Relaxed structures: In4Ga2AlAs7

Biaxial strain was applied to In4Ga2AlAs7 in the (001) plane. Positive strain is tensile. Indices refer to the conventional cell of the ordered crystal (C2). The atoms and the rest of the lattice relaxed, so that the only stress is the imposed one.

In4Ga2AlAs7 (C2), relaxed in HSE06 (VASP):
{"group": "C2", "cell": {"a": 13.253, "b": 5.917, "c": 9.332, "beta": 97.99}, "sites": [["Al", "2b", 0, 0.2862, 0.5], ["As", "2a", 0, 0.5671, 0], ["As", "4c", 0.0631, 0.0401, 0.7073], ["As", "4c", 0.1333, 0.5318, 0.4215], ["As", "4c", 0.2085, 0.0187, 0.1481], ["Ga", "4c", 0.0689, 0.7869, 0.2181], ["In", "4c", 0.1398, 0.2856, 0.9314], ["In", "4c", 0.2128, 0.7852, 0.6404]]}

In4Ga2AlAs7 (C2), relaxed in PBEsol (GPAW):
{"group": "C2", "cell": {"a": 13.22, "b": 5.907, "c": 9.316, "beta": 98.03}, "sites": [["Al", "2b", 0, 0.2863, 0.5], ["As", "2a", 0, 0.5664, 0], ["As", "4c", 0.0635, 0.0406, 0.7077], ["As", "4c", 0.1339, 0.5316, 0.4219], ["As", "4c", 0.209, 0.0188, 0.148], ["Ga", "4c", 0.069, 0.7868, 0.2183], ["In", "4c", 0.1398, 0.2854, 0.932], ["In", "4c", 0.2127, 0.7854, 0.6406]]}

In4Ga2AlAs7 (C2), relaxed in r2SCAN (VASP):
{"group": "C2", "cell": {"a": 13.255, "b": 5.918, "c": 9.324, "beta": 97.96}, "sites": [["Al", "2b", 0, 0.2863, 0.5], ["As", "2a", 0, 0.5687, 0], ["As", "4c", 0.0627, 0.0404, 0.7072], ["As", "4c", 0.133, 0.5319, 0.4211], ["As", "4c", 0.2084, 0.0174, 0.1485], ["Ga", "4c", 0.0688, 0.7869, 0.2183], ["In", "4c", 0.1396, 0.2854, 0.9319], ["In", "4c", 0.2127, 0.7855, 0.6405]]}

In4Ga2AlAs7 (C2), relaxed in vdW-DF3-opt1 (Quantum ESPRESSO):
{"group": "C2", "cell": {"a": 13.276, "b": 5.927, "c": 9.339, "beta": 97.96}, "sites": [["Al", "2b", 0, 0.2864, 0.5], ["As", "2a", 0, 0.5688, 0], ["As", "4c", 0.063, 0.0408, 0.7075], ["As", "4c", 0.1332, 0.5317, 0.4213], ["As", "4c", 0.2086, 0.0171, 0.1486], ["Ga", "4c", 0.0687, 0.7869, 0.2185], ["In", "4c", 0.1396, 0.2854, 0.9326], ["In", "4c", 0.2126, 0.7856, 0.6405]]}

In4Ga2AlAs7 (C2), -1.6% biaxial strain in the (001) plane, relaxed in HSE06 (VASP):
{"group": "C2", "cell": {"a": 13.04, "b": 5.822, "c": 9.474, "beta": 98.28}, "sites": [["Al", "2b", 0, 0.2852, 0.5], ["As", "2a", 0, 0.5691, 0], ["As", "4c", 0.063, 0.0419, 0.7074], ["As", "4c", 0.1333, 0.5331, 0.4212], ["As", "4c", 0.2087, 0.0199, 0.1481], ["Ga", "4c", 0.0689, 0.7858, 0.2179], ["In", "4c", 0.1396, 0.2836, 0.9316], ["In", "4c", 0.2125, 0.7835, 0.6402]]}

In4Ga2AlAs7 (C2), -1.6% biaxial strain in the (001) plane, relaxed in PBEsol (GPAW):
{"group": "C2", "cell": {"a": 13.009, "b": 5.813, "c": 9.453, "beta": 98.32}, "sites": [["Al", "2b", 0, 0.2852, 0.5], ["As", "2a", 0, 0.5688, 0], ["As", "4c", 0.0635, 0.0428, 0.7079], ["As", "4c", 0.1338, 0.5328, 0.4217], ["As", "4c", 0.2093, 0.0197, 0.1482], ["Ga", "4c", 0.0688, 0.7856, 0.2184], ["In", "4c", 0.1396, 0.2835, 0.9326], ["In", "4c", 0.2123, 0.7837, 0.6404]]}

In4Ga2AlAs7 (C2), -1.6% biaxial strain in the (001) plane, relaxed in r2SCAN (VASP):
{"group": "C2", "cell": {"a": 13.043, "b": 5.823, "c": 9.455, "beta": 98.26}, "sites": [["Al", "2b", 0, 0.2855, 0.5], ["As", "2a", 0, 0.5706, 0], ["As", "4c", 0.0628, 0.0423, 0.7073], ["As", "4c", 0.1328, 0.5331, 0.4207], ["As", "4c", 0.2085, 0.0182, 0.1487], ["Ga", "4c", 0.0684, 0.786, 0.218], ["In", "4c", 0.1396, 0.2835, 0.9323], ["In", "4c", 0.2125, 0.7838, 0.6402]]}

In4Ga2AlAs7 (C2), -0.8% biaxial strain in the (001) plane, relaxed in HSE06 (VASP):
{"group": "C2", "cell": {"a": 13.146, "b": 5.869, "c": 9.4, "beta": 98.14}, "sites": [["Al", "2b", 0, 0.2858, 0.5], ["As", "2a", 0, 0.5683, 0], ["As", "4c", 0.063, 0.0411, 0.7074], ["As", "4c", 0.1333, 0.5324, 0.4213], ["As", "4c", 0.2086, 0.019, 0.1482], ["Ga", "4c", 0.0689, 0.7864, 0.218], ["In", "4c", 0.1397, 0.2846, 0.9317], ["In", "4c", 0.2126, 0.7845, 0.6403]]}

In4Ga2AlAs7 (C2), -0.8% biaxial strain in the (001) plane, relaxed in PBEsol (GPAW):
{"group": "C2", "cell": {"a": 13.115, "b": 5.86, "c": 9.384, "beta": 98.19}, "sites": [["Al", "2b", 0, 0.2858, 0.5], ["As", "2a", 0, 0.5675, 0], ["As", "4c", 0.0635, 0.0416, 0.7079], ["As", "4c", 0.1338, 0.5321, 0.4218], ["As", "4c", 0.2092, 0.0192, 0.1482], ["Ga", "4c", 0.0689, 0.7862, 0.2184], ["In", "4c", 0.1397, 0.2845, 0.9323], ["In", "4c", 0.2125, 0.7846, 0.6405]]}

In4Ga2AlAs7 (C2), -0.8% biaxial strain in the (001) plane, relaxed in r2SCAN (VASP):
{"group": "C2", "cell": {"a": 13.149, "b": 5.871, "c": 9.389, "beta": 98.12}, "sites": [["Al", "2b", 0, 0.2859, 0.5], ["As", "2a", 0, 0.5698, 0], ["As", "4c", 0.0628, 0.0414, 0.7073], ["As", "4c", 0.1329, 0.5324, 0.421], ["As", "4c", 0.2084, 0.0177, 0.1486], ["Ga", "4c", 0.0686, 0.7865, 0.2183], ["In", "4c", 0.1396, 0.2845, 0.9322], ["In", "4c", 0.2126, 0.7847, 0.6403]]}

In4Ga2AlAs7 (C2), +0.8% biaxial strain in the (001) plane, relaxed in HSE06 (VASP):
{"group": "C2", "cell": {"a": 13.358, "b": 5.964, "c": 9.27, "beta": 97.83}, "sites": [["Al", "2b", 0, 0.2865, 0.5], ["As", "2a", 0, 0.5662, 0], ["As", "4c", 0.0631, 0.0393, 0.7072], ["As", "4c", 0.1333, 0.5314, 0.4216], ["As", "4c", 0.2084, 0.0183, 0.148], ["Ga", "4c", 0.0689, 0.7873, 0.2181], ["In", "4c", 0.1399, 0.2863, 0.9312], ["In", "4c", 0.2129, 0.786, 0.6405]]}

In4Ga2AlAs7 (C2), +0.8% biaxial strain in the (001) plane, relaxed in PBEsol (GPAW):
{"group": "C2", "cell": {"a": 13.326, "b": 5.954, "c": 9.249, "beta": 97.85}, "sites": [["Al", "2b", 0, 0.2867, 0.5], ["As", "2a", 0, 0.5653, 0], ["As", "4c", 0.0636, 0.0396, 0.7076], ["As", "4c", 0.1339, 0.5312, 0.422], ["As", "4c", 0.2089, 0.0185, 0.1479], ["Ga", "4c", 0.069, 0.7873, 0.2183], ["In", "4c", 0.1398, 0.2862, 0.9318], ["In", "4c", 0.2128, 0.7862, 0.6407]]}

In4Ga2AlAs7 (C2), +0.8% biaxial strain in the (001) plane, relaxed in r2SCAN (VASP):
{"group": "C2", "cell": {"a": 13.361, "b": 5.965, "c": 9.261, "beta": 97.79}, "sites": [["Al", "2b", 0, 0.2867, 0.5], ["As", "2a", 0, 0.5677, 0], ["As", "4c", 0.0628, 0.0396, 0.7071], ["As", "4c", 0.133, 0.5314, 0.4212], ["As", "4c", 0.2082, 0.017, 0.1484], ["Ga", "4c", 0.0688, 0.7874, 0.2183], ["In", "4c", 0.1397, 0.2862, 0.9318], ["In", "4c", 0.2129, 0.7861, 0.6405]]}

In4Ga2AlAs7 (C2), +1.6% biaxial strain in the (001) plane, relaxed in HSE06 (VASP):
{"group": "C2", "cell": {"a": 13.464, "b": 6.011, "c": 9.221, "beta": 97.67}, "sites": [["Al", "2b", 0, 0.2868, 0.5], ["As", "2a", 0, 0.5653, 0], ["As", "4c", 0.0632, 0.0387, 0.7072], ["As", "4c", 0.1334, 0.531, 0.4217], ["As", "4c", 0.2083, 0.0181, 0.1479], ["Ga", "4c", 0.069, 0.7877, 0.218], ["In", "4c", 0.1399, 0.287, 0.931], ["In", "4c", 0.213, 0.7865, 0.6406]]}

In4Ga2AlAs7 (C2), +1.6% biaxial strain in the (001) plane, relaxed in PBEsol (GPAW):
{"group": "C2", "cell": {"a": 13.432, "b": 6.002, "c": 9.183, "beta": 97.64}, "sites": [["Al", "2b", 0, 0.2871, 0.5], ["As", "2a", 0, 0.5642, 0], ["As", "4c", 0.0636, 0.0387, 0.7076], ["As", "4c", 0.1339, 0.5307, 0.4222], ["As", "4c", 0.2088, 0.0182, 0.1479], ["Ga", "4c", 0.0691, 0.7878, 0.2183], ["In", "4c", 0.1399, 0.2871, 0.9315], ["In", "4c", 0.213, 0.7869, 0.6408]]}

In4Ga2AlAs7 (C2), +1.6% biaxial strain in the (001) plane, relaxed in r2SCAN (VASP):
{"group": "C2", "cell": {"a": 13.467, "b": 6.013, "c": 9.198, "beta": 97.61}, "sites": [["Al", "2b", 0, 0.287, 0.5], ["As", "2a", 0, 0.5668, 0], ["As", "4c", 0.0628, 0.0389, 0.7071], ["As", "4c", 0.133, 0.531, 0.4214], ["As", "4c", 0.2082, 0.0168, 0.1483], ["Ga", "4c", 0.0688, 0.7878, 0.2183], ["In", "4c", 0.1398, 0.2869, 0.9315], ["In", "4c", 0.213, 0.7868, 0.6406]]}

In4Ga2AlAs7 (C2), +1.6% biaxial strain in the (001) plane, relaxed in vdW-DF3-opt1 (Quantum ESPRESSO):
{"group": "C2", "cell": {"a": 13.488, "b": 6.021, "c": 9.202, "beta": 97.59}, "sites": [["Al", "2b", 0, 0.2871, 0.5], ["As", "2a", 0, 0.5667, 0], ["As", "4c", 0.0631, 0.039, 0.7074], ["As", "4c", 0.1333, 0.5307, 0.4216], ["As", "4c", 0.2084, 0.0164, 0.1484], ["Ga", "4c", 0.0688, 0.7879, 0.2186], ["In", "4c", 0.1397, 0.287, 0.9322], ["In", "4c", 0.2129, 0.787, 0.6408]]}

In4Ga2AlAs7 (C2), +1.6% biaxial strain in the (001) plane, other dimensions held, relaxed in HSE06 (VASP):
{"group": "C2", "cell": {"a": 13.464, "b": 6.011, "c": 9.335, "beta": 98.12}, "sites": [["Al", "2b", 0, 0.2866, 0.5], ["As", "2a", 0, 0.5653, 0], ["As", "4c", 0.0632, 0.0388, 0.7072], ["As", "4c", 0.1334, 0.5312, 0.4217], ["As", "4c", 0.2084, 0.0186, 0.1479], ["Ga", "4c", 0.069, 0.7876, 0.2178], ["In", "4c", 0.14, 0.2867, 0.9308], ["In", "4c", 0.213, 0.7862, 0.6405]]}

In4Ga2AlAs7 (C2), +1.6% biaxial strain in the (001) plane, other dimensions held, relaxed in PBEsol (GPAW):
{"group": "C2", "cell": {"a": 13.432, "b": 6.002, "c": 9.319, "beta": 98.16}, "sites": [["Al", "2b", 0, 0.2869, 0.5], ["As", "2a", 0, 0.5642, 0], ["As", "4c", 0.0636, 0.0389, 0.7076], ["As", "4c", 0.1339, 0.5311, 0.4221], ["As", "4c", 0.2088, 0.0188, 0.1477], ["Ga", "4c", 0.0691, 0.7876, 0.218], ["In", "4c", 0.14, 0.2867, 0.9312], ["In", "4c", 0.2129, 0.7864, 0.6407]]}

In4Ga2AlAs7 (C2), +1.6% biaxial strain in the (001) plane, other dimensions held, relaxed in r2SCAN (VASP):
{"group": "C2", "cell": {"a": 13.467, "b": 6.013, "c": 9.328, "beta": 98.09}, "sites": [["Al", "2b", 0, 0.2868, 0.5], ["As", "2a", 0, 0.5667, 0], ["As", "4c", 0.0628, 0.0391, 0.7071], ["As", "4c", 0.133, 0.5312, 0.4213], ["As", "4c", 0.2082, 0.0174, 0.1482], ["Ga", "4c", 0.0689, 0.7877, 0.218], ["In", "4c", 0.1398, 0.2866, 0.9313], ["In", "4c", 0.2129, 0.7863, 0.6405]]}
